Relaxed structures: K2Ag2GeSe4

Films of K2Ag2GeSe4 with (010) faces were cut to different thicknesses. Each has the bulk's composition, and bare surfaces. The in-plane lattice was held at the bulk's, and all atoms relaxed.

K2Ag2GeSe4 (Fddd), relaxed in r2SCAN (VASP):
{"group": "Fddd", "origin": 2, "cell": {"a": 6.657, "b": 13.874, "c": 21.883}, "sites": [["Ag", "16g", 0.125, 0.125, 0.0532], ["Ge", "8b", 0.125, 0.125, 0.625], ["K", "16g", 0.125, 0.125, 0.4386], ["Se", "32h", 0.0702, 0.2693, 0.9367]]}

The (010) surface of K2Ag2GeSe4 (Fddd), 6.8 Å film, relaxed in r2SCAN (VASP):
18
Lattice="11.4458 0.0298 0 -1.9509 6.362 0 0 0 19.3696" pbc="T T F"
Se 0.916 1.651 6.621
Se 8.579 4.74 6.621
Ge 0 0 8.013
K 3.718 1.147 8.149
Ag 9.063 2.808 8.11
Ag 0.432 3.584 8.11
K 5.777 5.245 8.149
Se 9.814 0.907 9.57
Se -0.319 5.485 9.57
Se 6.379 2.319 9.8
Se 3.115 4.073 9.8
K 1.03 2.049 11.22
K 8.465 4.343 11.22
Ag 7.131 0.418 11.259
Ag 2.364 5.974 11.259
Ge 4.747 3.196 11.356
Se 3.831 1.545 12.749
Se 5.664 4.847 12.749

The (010) surface of K2Ag2GeSe4 (Fddd), 6.8 Å film, relaxed in PBEsol (GPAW):
18
Lattice="11.2149 -0.0006 0 -1.9283 6.2881 0 0 0 19.3696" pbc="T T F"
Se 0.893 1.662 6.61
Se 8.394 4.626 6.61
Ge 0 0 8.017
K 3.649 1.144 8.127
K 5.637 5.143 8.127
Ag 8.846 2.76 8.156
Ag 0.441 3.527 8.156
Se 9.572 0.862 9.588
Se -0.286 5.426 9.588
Se 6.286 2.281 9.782
Se 3.001 4.006 9.782
Ag 7.012 0.383 11.214
K 0.994 2 11.242
K 8.292 4.288 11.242
Ag 2.274 5.905 11.214
Ge 4.643 3.144 11.353
Se 3.75 1.482 12.76
Se 5.536 4.805 12.76

The (010) surface of K2Ag2GeSe4 (Fddd), 10.2 Å film, relaxed in r2SCAN (VASP):
27
Lattice="11.4458 0.0298 0 -1.9509 6.362 0 0 0 22.7846" pbc="T T F"
Se 0.927 1.665 6.514
Se 8.568 4.727 6.514
Ge 0 0 7.885
Ag 9.062 2.818 8.024
Ag 0.433 3.574 8.024
K 3.693 1.214 8.144
K 5.802 5.178 8.144
Se 9.809 0.897 9.441
Se -0.314 5.495 9.441
Se 6.416 2.34 9.917
Se 3.079 4.052 9.917
Ag 7.405 0.531 11.392
K 0.828 1.994 11.392
Ge 4.747 3.196 11.392
K 8.667 4.398 11.392
Ag 2.09 5.861 11.392
Se 3.846 1.552 12.867
Se 5.649 4.84 12.867
Se 9.601 1.575 13.344
Se -0.106 4.816 13.344
K 6.732 2.145 14.641
K 2.763 4.246 14.641
Ag 1.386 0.464 14.761
Ag 8.108 5.927 14.761
Ge -0.975 3.181 14.9
Se 0.726 2.322 16.271
Se 8.769 4.07 16.271

The (010) surface of K2Ag2GeSe4 (Fddd), 10.2 Å film, relaxed in PBEsol (GPAW):
27
Lattice="11.2149 -0.0006 0 -1.9283 6.2881 0 0 0 22.7846" pbc="T T F"
Se 0.929 1.665 6.539
Se 8.357 4.623 6.539
Ge 0 0 7.917
Ag 8.836 2.78 8.097
Ag 0.45 3.508 8.097
K 3.639 1.179 8.182
K 5.647 5.108 8.182
Se 9.587 0.878 9.493
Se -0.3 5.41 9.493
Se 6.324 2.287 9.904
Se 2.963 4.001 9.904
Ag 7.346 0.533 11.392
K 0.816 1.97 11.392
Ge 4.643 3.144 11.392
K 8.471 4.317 11.392
Ag 1.94 5.755 11.392
Se 3.732 1.492 12.881
Se 5.554 4.796 12.881
Se 9.395 1.503 13.292
Se -0.109 4.784 13.292
K 6.576 2.08 14.602
K 2.71 4.208 14.602
Ag 1.375 0.492 14.688
Ag 7.911 5.796 14.688
Ge -0.964 3.144 14.868
Se 0.739 2.286 16.245
Se 8.548 4.001 16.245

The (010) surface of K2Ag2GeSe4 (Fddd), 13.7 Å film, relaxed in r2SCAN (VASP):
36
Lattice="11.4458 0.0298 0 -1.9509 6.362 0 0 0 26.1996" pbc="T T F"
Se 0.909 1.67 6.505
Se 8.586 4.722 6.505
Ge 0 0 7.883
Ag 9.066 2.81 8.018
Ag 0.429 3.582 8.018
K 3.687 1.207 8.095
K 5.808 5.185 8.095
Se 9.804 0.883 9.438
Se -0.309 5.508 9.438
Se 6.411 2.324 9.845
Se 3.084 4.068 9.845
Ag 7.275 0.481 11.334
Ge 4.747 3.196 11.32
Ag 2.22 5.911 11.334
K 0.823 2.028 11.363
K 8.672 4.364 11.363
Se 3.823 1.57 12.79
Se 5.672 4.822 12.79
Se 9.546 1.585 13.409
Se -0.051 4.807 13.409
K 6.546 2.043 14.836
K 2.949 4.349 14.836
Ag 1.552 0.466 14.866
Ge -0.975 3.181 14.88
Ag 7.943 5.926 14.866
Se 0.688 2.309 16.355
Se 8.807 4.083 16.355
Se 4.081 0.869 16.762
Se 5.414 5.523 16.762
K 9.41 1.222 18.105
K 0.085 5.17 18.105
Ag 3.343 2.795 18.182
Ag 6.152 3.597 18.182
Ge 5.723 0.015 18.316
Se 6.632 1.685 19.695
Se 2.863 4.707 19.695

The (010) surface of K2Ag2GeSe4 (Fddd), 13.7 Å film, relaxed in PBEsol (GPAW):
36
Lattice="11.2149 -0.0006 0 -1.9283 6.2881 0 0 0 26.1996" pbc="T T F"
Se 0.911 1.67 6.56
Se 8.376 4.617 6.56
Ge 0 0 7.945
Ag 8.841 2.773 8.123
Ag 0.445 3.515 8.123
K 3.634 1.169 8.16
K 5.652 5.118 8.16
Se 9.582 0.863 9.519
Se -0.295 5.424 9.519
Se 6.325 2.283 9.865
Se 2.961 4.005 9.865
Ge 4.643 3.144 11.349
Ag 7.223 0.493 11.365
K 0.811 1.98 11.415
K 8.475 4.307 11.415
Ag 2.063 5.795 11.365
Se 3.73 1.503 12.84
Se 5.556 4.784 12.84
Se 9.338 1.503 13.36
Se -0.051 4.785 13.36
Ag 1.616 0.493 14.834
K 6.419 1.98 14.785
K 2.868 4.307 14.785
Ag 7.671 5.795 14.834
Ge -0.964 3.144 14.85
Se 0.718 2.283 16.335
Se 8.569 4.004 16.335
Se 3.974 0.864 16.681
Se 5.312 5.424 16.681
K 9.242 1.169 18.04
K 0.045 5.119 18.04
Ag 3.234 2.773 18.077
Ag 6.053 3.515 18.077
Ge 5.607 0 18.254
Se 6.518 1.67 19.64
Se 2.768 4.618 19.64
